Relaxed structures: CdHg2Zn3Se6

Films of CdHg2Zn3Se6 with (010) faces were cut to different thicknesses. Each has the bulk's composition, and bare surfaces. Indices refer to the conventional cell of the ordered crystal (Cm). On the hexagonal axes of the simpler crystal in which Cd and Hg aren't told apart, (010) is of the type {11-20}. The in-plane lattice was held at the bulk's, and all atoms relaxed.

CdHg2Zn3Se6 (Cm), relaxed in PBE (GPAW):
{"group": "Cm", "cell": {"a": 7.31, "b": 12.66, "c": 7.368, "beta": 109.31}, "sites": [["Cd", "2a", 0.3345, 0, 0.0041], ["Hg", "4b", 0.3362, 0.3332, 0.0085], ["Se", "2a", 0.4535, 0.5, 0.8533], ["Se", "2a", 0.4628, 0, 0.3879], ["Se", "4b", 0.4499, 0.1652, 0.8533], ["Se", "4b", 0.4645, 0.3332, 0.3937], ["Zn", "2a", 0.3313, 0.5, 0.498], ["Zn", "4b", 0.3334, 0.166, 0.498]]}

The (010) surface of CdHg2Zn3Se6 (Cm), 6.3 Å film, relaxed in PBE (GPAW):
12
Lattice="7.3684 0.0012 0 -2.4182 6.8979 0 0 0 17.2268" pbc="T T F"
Se 3.961 6.505 6.268
Se 1.756 3.295 6.462
Hg -0.546 2.116 6.829
Zn 1.835 5.656 7.036
Zn 2.729 2.488 8.613
Se 5.11 3.195 8.613
Cd 5.126 5.847 8.613
Se 0.335 6.794 8.613
Zn 1.835 5.656 10.19
Hg -0.546 2.116 10.398
Se 1.756 3.295 10.765
Se 3.961 6.505 10.959

The (010) surface of CdHg2Zn3Se6 (Cm), 12.7 Å film, relaxed in PBE (GPAW):
24
Lattice="7.3684 0.0012 0 -2.4182 6.8979 0 0 0 23.5649" pbc="T T F"
Se 3.951 6.49 6.149
Se 1.793 3.253 6.55
Hg -0.502 2.042 6.898
Zn 1.928 5.614 7.154
Cd 5.286 5.784 8.343
Zn 2.813 2.379 8.617
Se 5.166 3.161 8.625
Se 0.424 6.722 8.716
Se 3.961 6.586 10.569
Se 1.717 3.264 10.741
Hg 6.533 2.372 10.839
Zn 1.61 5.803 10.78
Hg 5.324 5.821 12.726
Zn 2.819 2.354 12.785
Se 0.508 6.713 12.824
Se 5.17 3.137 12.996
Se 1.633 3.273 14.849
Zn 1.604 5.828 14.947
Se 3.957 6.609 14.94
Cd 6.495 2.335 15.222
Zn 3.137 2.165 16.411
Hg -1.711 5.491 16.667
Se 0.584 6.702 17.015
Se 5.16 3.041 17.416

The (010) surface of CdHg2Zn3Se6 (Cm), 19.0 Å film, relaxed in PBE (GPAW):
36
Lattice="7.3684 0.0012 0 -2.4182 6.8979 0 0 0 29.903" pbc="T T F"
Se 3.953 6.452 6.154
Se 1.816 3.244 6.578
Hg -0.46 2.002 6.847
Zn 1.928 5.608 7.186
Cd 5.289 5.767 8.361
Se 5.177 3.138 8.548
Zn 2.824 2.366 8.657
Se 0.428 6.708 8.756
Se 3.975 6.565 10.585
Hg -0.798 2.355 10.715
Se 1.744 3.245 10.788
Zn 1.626 5.785 10.816
Hg -2.03 5.815 12.765
Zn 2.841 2.339 12.869
Se 5.182 3.138 12.854
Se 0.522 6.696 12.875
Cd -0.796 2.338 14.951
Se 1.717 3.236 14.951
Zn 1.64 5.775 14.951
Se 3.975 6.602 14.951
Zn 2.841 2.339 17.034
Se 5.182 3.138 17.049
Se 0.522 6.696 17.028
Hg -2.03 5.815 17.138
Se 1.744 3.245 19.115
Zn 1.626 5.785 19.087
Hg -0.798 2.355 19.188
Se 3.975 6.565 19.318
Se 0.428 6.708 21.147
Zn 2.824 2.366 21.246
Se 5.177 3.138 21.355
Cd 5.289 5.767 21.542
Zn 1.928 5.608 22.717
Hg -0.46 2.002 23.056
Se 1.816 3.244 23.325
Se 3.953 6.452 23.749
